Tetragonal Sc2RuAu from first principles

This crystal was built from Sc2RuNi (Fm-3m) by replacing Ni by Pd, then replacing Pd by Au, then rearranging the Au and Ru atoms into a pattern of space group P42/mmc.

VASP relaxed the cell in r2SCAN, with PBE PAW potentials (Sc_sv, Ru_pv, Au), a 450 eV cutoff, Gaussian smearing of 0.1 eV. A copy was also relaxed with PBEsol (Quantum ESPRESSO) and the machine-learned potential PET-OMAD-S.

Computing times, on virtual CPUs of a shared Intel Xeon server
Method | k-points | One run
r2SCAN (VASP) | 5×5×5 | not given
PBEsol (Quantum ESPRESSO) | 5×5×5 | 4.4 min on 8 CPUs
TASK (VASP) | 5×5×5 | not given
PET-OMAD-S | n/a | under 1 s on 1 CPU
One run is the wall time to compute the 16-atom cell from scratch, at fixed geometry with those k-points, plus any analysis of its bands, orbitals and charges, which differs between methods.

The density of states is a broadened average over interpolated bands, and can be 20% or more from the value at the Fermi level itself.

The crystal is tetragonal (P42/mmc). Its primitive cell in POSCAR format:
Sc2RuAu
1.0
6.6136 0 0
0 -6.6136 0
0 0 -6.5066
Sc Au Ru
8 4 4
Direct
0.2593 0.7593 0.75
0.2593 0.2407 0.25
0.7407 0.7593 0.25
0.7407 0.2407 0.75
0.7407 0.2407 0.25
0.7407 0.7593 0.75
0.2593 0.2407 0.75
0.2593 0.7593 0.25
0 0 0
0 0.5 0.5
0.5 0.5 0.5
0 0.5 0
0.5 0 0.5
0.5 0.5 0
0.5 0 0
0 0 0.5

Method | Formation energy (eV/atom) | Volume per atom (Å³) | Bulk modulus (GPa) | Density of states within 0.4 eV of E_F (states/eV per atom)
r2SCAN | −0.783 | 17.79 | n/a | 0.46
PBEsol | −0.714 | 17.23 | n/a | 0.48
PET-OMAD-S | −0.717 | 17.23 | 128 | n/a

It has no band gap in r2SCAN. r2SCAN in the program GPAW has no result, as it didn't converge within the allowed steps.

At 0 K, PET-OMAD-S finds no imaginary vibration at the zone centre. In r2SCAN another ordering, of space group P4/mmm, lies 27 meV/atom lower.